Relaxed structures: Mn3Co3AsSbP

Hydrostatic pressure was applied to Mn3Co3AsSbP. The atoms and the lattice relaxed at each pressure.

Mn3Co3AsSbP (P-6), at 2.5 GPa, spin-polarized, relaxed in PBE:
{"group": "P-6", "cell": {"a": 6.134, "c": 3.584}, "sites": [["As", "1e", "2/3", "1/3", 0], ["Co", "3k", 0.4295, 0.0641, 0.5], ["Mn", "3j", 0.0972, 0.7253, 0], ["P", "1d", "1/3", "2/3", 0.5], ["Sb", "1b", 0, 0, 0.5]]}

Mn3Co3AsSbP (P-6), at 5 GPa, spin-polarized, relaxed in PBE:
{"group": "P-6", "cell": {"a": 6.107, "c": 3.563}, "sites": [["As", "1e", "2/3", "1/3", 0], ["Co", "3k", 0.4294, 0.0646, 0.5], ["Mn", "3j", 0.0968, 0.7254, 0], ["P", "1d", "1/3", "2/3", 0.5], ["Sb", "1b", 0, 0, 0.5]]}

Mn3Co3AsSbP (P-6), at 7.5 GPa, spin-polarized, relaxed in PBE:
{"group": "P-6", "cell": {"a": 6.082, "c": 3.544}, "sites": [["As", "1e", "2/3", "1/3", 0], ["Co", "3k", 0.4293, 0.065, 0.5], ["Mn", "3j", 0.0965, 0.7256, 0], ["P", "1d", "1/3", "2/3", 0.5], ["Sb", "1b", 0, 0, 0.5]]}
